Relaxed structures: GaBP2

One point defect at a time was put into GaBP2: Ga-on-B antisite; P vacancy (next to 3 B and 1 Ga); Ga vacancy. The perfect cell has 28 atoms. Its lattice was held, and the atoms relaxed.

A neutral Ga-on-B antisite in GaBP2 (R3m), 28-atom cell, relaxed in PBEsol (VASP):
{"group": "R3", "cell": {"a": 9.284, "c": 17.582}, "sites": [["B", "9b", 0.0439, 0.2307, 0.6693], ["B", "9b", 0.1422, 0.7064, 0.9994], ["Ga", "3a", 0, 0, 0.0002], ["Ga", "3a", 0, 0, 0.5013], ["Ga", "9b", 0.0506, 0.2468, 0.17], ["Ga", "9b", 0.1398, 0.7169, 0.5002], ["P", "3a", 0, 0, 0.129], ["P", "3a", 0, 0, 0.6349], ["P", "9b", 0.0434, 0.239, 0.3012], ["P", "9b", 0.049, 0.2372, 0.7805], ["P", "9b", 0.1202, 0.7214, 0.631], ["P", "9b", 0.1449, 0.7145, 0.1101]]}

A neutral P vacancy (next to 3 B and 1 Ga) in GaBP2 (R3m), 28-atom cell, spin-polarized, relaxed in PBEsol (VASP):
{"group": "R3", "cell": {"a": 9.284, "c": 17.582}, "sites": [["B", "3a", 0, 0, 0.2844], ["B", "9b", 0.0416, 0.4342, 0.6214], ["B", "9b", 0.1411, 0.7058, 0.2895], ["Ga", "3a", 0, 0, 0.8246], ["Ga", "9b", 0.0493, 0.24, 0.4514], ["Ga", "9b", 0.1372, 0.7159, 0.7831], ["P", "3a", 0, 0, 0.3951], ["P", "9b", 0.0363, 0.2299, 0.5857], ["P", "9b", 0.0483, 0.2347, 0.0582], ["P", "9b", 0.1444, 0.7106, 0.9177], ["P", "9b", 0.1615, 0.7133, 0.4016]]}

A neutral Ga vacancy in GaBP2 (R3m), 28-atom cell, spin-polarized, relaxed in PBEsol (VASP):
{"group": "R3", "cell": {"a": 9.284, "c": 17.582}, "sites": [["B", "3a", 0, 0, 0.2878], ["B", "9b", 0.0479, 0.2325, 0.9544], ["B", "9b", 0.1477, 0.7122, 0.2878], ["Ga", "9b", 0.0656, 0.2546, 0.4519], ["Ga", "9b", 0.1392, 0.7253, 0.788], ["P", "3a", 0, 0, 0.3996], ["P", "3a", 0, 0, 0.9147], ["P", "9b", 0.0494, 0.2408, 0.5849], ["P", "9b", 0.056, 0.2424, 0.066], ["P", "9b", 0.1391, 0.7131, 0.9221], ["P", "9b", 0.1829, 0.7006, 0.3986]]}
